Crystal record: Pd3Al (I4/mmm)

This crystal was built from Pd3Sn (Pm-3m) by replacing Sn by Al, then relaxing it anew from a structure of space group I4/mmm.

How was it computed?
We optimised the atoms and lattice with plane-wave r2SCAN in VASP, keeping the symmetry. We then ran the hybrid HSE06 (VASP) and RPA@r2SCAN (VASP) on the result. For comparison we relaxed it with PBEsol (GPAW).

Computing times, on virtual CPUs of a shared Intel Xeon server
Method | k-points | One run
r2SCAN (VASP) | 13×13×13 | not given
r2SCAN (GPAW) | 13×13×13 | 8.4 min on 8 CPUs
PBEsol (GPAW) | 13×13×13 | 4.1 min on 2 CPUs
MVS (VASP) | 13×13×13 | not given
rSCAN (VASP) | 13×13×13 | not given
HSE06 (VASP) | 10×10×10 | not given
N12-SX (VASP) | 10×10×10 | not given
RPA@r2SCAN (VASP) | n/a | not given
One run is the wall time to compute the 4-atom cell from scratch, at fixed geometry with those k-points, plus any analysis of its bands, orbitals and charges, which differs between methods. HSE06 (VASP) takes its exact exchange from every second k-point along each axis. N12-SX (VASP) takes its exact exchange from every second k-point along each axis. The RPA's time for a cell covers about twenty starts of its program, on the primitive cell and several k-meshes, which count as one run.

A machine-learned potential finds that this structure, once disturbed, distorts and gains at least 25 meV per atom. The RPA's numerical error is about 5 meV per atom in a crystal with a clear gap and 15 in one without, or at times three times that, so it doesn't resolve smaller differences. The Fermi velocity is from interpolated bands, which at times puts it 10 to 20% too low. HSE06 tends to make a metal's bands too wide and its moments too large, so a GGA is often nearer to measurement. The density of states is a broadened average over interpolated bands, and can be 20% or more from the value at the Fermi level itself.

Where are the atoms?
{"space_group": "I4/mmm (No. 139)", "abc_angstrom": [4.009, 4.009, 7.268], "angles": [90, 90, 90], "sites": [["Pd", "2a", 0, 0, 0], ["Pd", "4d", 0, 0.5, 0.25], ["Al", "2b", 0, 0, 0.5]]}

What is known of its stability?
At 0 K, the machine-learned potential PET-MAD-S 1.6 finds it unstable, with imaginary vibration in a supercell of 32 atoms (down to 43i cm⁻¹). In RPA@r2SCAN (VASP), at the r2SCAN geometry, another structure, of space group Pm-3m, lies 15 meV/atom lower.

What does the calculation predict?
Method | Formation energy (eV/atom) | Volume per atom (Å³) | Density of states at E_F (states/eV per atom) | Mean Fermi velocity (10⁵ m/s)
r2SCAN | −0.616 | 14.60 | 0.43 | 5.8
HSE06 | n/a | n/a | 0.29 | 8.4
PBEsol | −0.618 | 14.36 | 0.50 | 4.9
RPA@r2SCAN | −0.615 | n/a | n/a | n/a

It has no band gap in r2SCAN, and the states at the Fermi level are mainly Pd d. It has none in HSE06 or N12-SX either.